Relaxed structures: SiC

Films of SiC with (110) faces were cut to different thicknesses. Hydrogen caps every broken bond. The in-plane lattice was held at the bulk's, and all atoms relaxed.

The (110) surface of SiC (F-43m), 4.6 Å film, hydrogen-capped, relaxed in PBEsol (VASP):
10
Lattice="4.3591 0 0 0 3.0824 0 0 0 18.4866" pbc="T T F"
H 4.104 0 6.474
H 1.564 1.541 6.819
Si 3.25 0 7.717
C 2.194 1.541 7.732
C 4.352 0 9.243
Si 1.073 1.541 9.243
Si 3.25 0 10.77
C 2.194 1.541 10.755
H 1.564 1.541 11.667
H 4.104 0 12.013

The (110) surface of SiC (F-43m), 6.2 Å film, hydrogen-capped, relaxed in PBEsol (VASP):
12
Lattice="4.3591 0 0 0 3.0824 0 0 0 20.0297" pbc="T T F"
H 4.102 0 6.468
H 1.562 1.541 6.827
Si 3.254 0 7.716
C 2.198 1.541 7.735
C 4.354 0 9.242
Si 1.079 1.541 9.248
Si 3.259 0 10.782
C 2.174 1.541 10.788
C 0.018 0 12.294
Si 1.074 1.541 12.314
H 3.742 0 13.203
H 1.922 1.541 13.562

The (110) surface of SiC (F-43m), 7.7 Å film, hydrogen-capped, relaxed in PBEsol (VASP):
14
Lattice="4.3591 0 0 0 3.0824 0 0 0 21.5728" pbc="T T F"
H 4.105 0 6.473
H 1.565 1.541 6.824
Si 3.254 0 7.719
C 2.198 1.541 7.734
C 4.354 0 9.245
Si 1.081 1.541 9.247
Si 3.261 0 10.786
C 2.173 1.541 10.786
C 4.354 0 12.328
Si 1.081 1.541 12.325
C 2.198 1.541 13.838
Si 3.254 0 13.854
H 1.565 1.541 14.749
H 4.105 0 15.1

The (110) surface of SiC (F-43m), 9.3 Å film, hydrogen-capped, relaxed in PBEsol (VASP):
16
Lattice="4.3591 0 0 0 3.0824 0 0 0 23.1159" pbc="T T F"
H 4.104 0 6.471
H 1.565 1.541 6.827
Si 3.255 0 7.719
C 2.199 1.541 7.736
C 4.355 0 9.244
Si 1.081 1.541 9.249
Si 3.264 0 10.787
C 2.174 1.541 10.789
C 4.354 0 12.327
Si 1.084 1.541 12.329
Si 3.261 0 13.866
C 2.176 1.541 13.871
C 0.019 0 15.38
Si 1.075 1.541 15.397
H 3.744 0 16.289
H 1.924 1.541 16.644
